CaNbO4 (P-1)

The starting structure is a calculated one from the Alexandria database (agm005766316).

Structure relaxed by r2SCAN in the program VASP. Also run on that structure: the hybrid HSE06 (VASP). Relaxed separately: PBEsol (VASP) and the machine-learned potential MACE-MPA-0.

Computing times, on virtual CPUs of a shared AMD EPYC server
Method | k-points | One run
r2SCAN (VASP) | 5×5×5 | not given
r2SCAN (GPAW) | 5×5×5 | 8.4 min on 8 CPUs
PBEsol (VASP) | 5×5×5 | not given
TASK (VASP) | 5×5×5 | not given
HSE06 (VASP) | 3×3×3 | not given
MACE-MPA-0 | n/a | under 1 s on 1 CPU
One run is the wall time to compute the 12-atom cell from scratch, at fixed geometry with those k-points, plus any analysis of its bands, orbitals and charges, which differs between methods.

data_CaNbO4
_symmetry_space_group_name_H-M 'P-1'
_symmetry_Int_Tables_number 2
_cell_length_a 5.294
_cell_length_b 5.419
_cell_length_c 6.419
_cell_angle_alpha 70.74
_cell_angle_beta 78.23
_cell_angle_gamma 83.43
loop_
_atom_site_label
_atom_site_fract_x
_atom_site_fract_y
_atom_site_fract_z
O1 0.9839 0.1937 0.0728
O2 0.1775 0.3481 0.6176
O3 0.4869 0.0545 0.384
O4 0.497 0.7537 0.0409
Ca1 0.2023 0.4248 0.2348
Nb1 0.2727 0.0828 0.8495

Ca has 7 O at 2.33 to 2.60 Å; Nb has 6 O at 1.81 to 2.18 Å.

Property | Method and value
Band gap (eV) | r2SCAN gives 3.52, HSE06 gives 4.73, PBEsol gives 3.15
Formation energy (eV/atom) | r2SCAN gives −2.919, PBEsol gives −2.761, MACE-MPA-0 gives −2.750
Volume per atom (Å³) | r2SCAN gives 14.16, PBEsol gives 13.98, MACE-MPA-0 gives 14.60
Mean static permittivity | PBEsol gives 11.1
Bulk modulus (GPa) | PBEsol gives 101, MACE-MPA-0 gives 83
Mean electronic permittivity | PBEsol gives 4.07
Shear modulus (GPa) | PBEsol gives 39, MACE-MPA-0 gives 28
Debye temperature from elasticity (K) | PBEsol gives 437, MACE-MPA-0 gives 376

In r2SCAN the gap is indirect; the valence edge is mainly O p; the conduction edge is mainly Nb d.

At 0 K, PBEsol finds no imaginary vibration at the zone centre.